Crystal record: TiNiSi4 (P2/c)

The starting structure is that of TiSi2 (Fddd), with 1/2 of the Ti replaced by Ni in one ordered arrangement.

Method
We optimised the atoms and lattice with plane-wave PBEsol in VASP, keeping the symmetry. For comparison we relaxed it with the machine-learned potential MACE-MPA-0.

Computing times, on virtual CPUs of a shared server
Method | k-points | One run
PBEsol (VASP) | 5×7×5 | 3 min on 1 CPU
SCAN (VASP) | 5×7×5 | 2.5 min on 6 CPUs
MACE-MPA-0 | n/a | under 1 s on 1 CPU
One run is the wall time to compute the 12-atom cell from scratch, at fixed geometry with those k-points, plus any analysis of its bands, orbitals and charges, which differs between methods.

A machine-learned potential finds that this structure, once disturbed, distorts and gains at least 21 meV per atom. The density of states is a broadened average over interpolated bands, and can be 20% or more from the value at the Fermi level itself. The properties listed below are for a state with no moment on Ni.

Structure
Monoclinic, P2/c (No. 13), with a = 5.733 Å, b = 4.550 Å, c = 6.023 Å, β = 91.1°
Si 4g (0.340, 0.145, 0.060), 4g (0.156, 0.372, 0.397)
Ti 2e (0, 0.121, 3/4)
Ni 2f (1/2, 0.584, 1/4)

Properties
Method | Formation energy (eV/atom) | Volume per atom (Å³) | Density of states within 0.4 eV of E_F (states/eV per atom)
PBEsol | −0.382 | 13.09 | 0.35
MACE-MPA-0 | −0.308 | 13.30 | n/a

It has no band gap in PBEsol.

Stability
At 0 K, MACE-MPA-0 finds it unstable, with imaginary vibration at the zone centre (down to 81i cm⁻¹).